Orthorhombic TiPdAu2 from first principles

The starting structure is a calculated one from the Alexandria database (agm003625798).

How was it computed?
r2SCAN: meta-GGA DFT (our DFT code), gave the structure
PBEsol: plane-wave DFT (our DFT code), relaxed for itself

Computing times, on virtual CPUs of a shared AMD EPYC server
Method | k-points | One run
r2SCAN (our DFT code) | 8×7×8 | 1.9 min on 1 CPU
PBEsol (our DFT code) | 8×7×8 | 66 s on 1 CPU
SCAN (VASP) | 8×7×8 | not given
mBEEF (VASP) | 8×7×8 | not given
HSE06 (our DFT code) | 7×6×7 | 77 s on 8 CPUs
One run is the wall time to compute the 8-atom cell from scratch, at fixed geometry with those k-points, plus any analysis of its bands, orbitals and charges, which differs between methods.

The resistivity is only the part that phonons cause in a perfect, ordered crystal, by the Boltzmann equation with harmonic phonons and no thermal expansion. In tests, half of 74 compounds measured 1.1 to 2 times r2SCAN's value, or 1.2 to 2.1 times PBEsol's, in part from their defects. A quarter measured more, carbides often several times as much, and a few about a third less than was computed. Spin-orbit coupling is left out, and can matter with Au: in tests with Ta, W, Re, Ir and Pt, leaving it out put the resistivity 4 to 36% low. The mean over directions is the inverse of the mean conductivity, and is near a polycrystal's value.

Where are the atoms?
The crystal is orthorhombic (Pmmn). Its primitive cell in JSON:
{"lattice_angstrom": [[4.73, 0.0, 0.0], [0.0, 5.4834, 0.0], [0.0, 0.0, 4.97]], "species": ["Ti", "Ti", "Pd", "Pd", "Au", "Au", "Au", "Au"], "fractional": [[0.5, 0.5, 0.1465], [0.0, 0.0, 0.8535], [0.5, 0.0, 0.1455], [0.0, 0.5, 0.8545], [0.5, 0.7511, 0.6599], [0.0, 0.7489, 0.3401], [0.5, 0.2489, 0.6599], [0.0, 0.2511, 0.3401]]}

What does the calculation predict?
Property | r2SCAN | PBEsol
Formation energy (eV/atom) | −0.487 | −0.505
Volume per atom (Å³) | 16.11 | 15.75
Resistivity from phonons at 300 K (mean over directions), in μΩ cm | 24.1 | 22.0
Bulk modulus (GPa) | n/a | 188

It has no band gap in r2SCAN. It has none in HSE06 either.

What is known of its stability?
At 0 K, r2SCAN finds no imaginary vibration in a supercell of 96 atoms.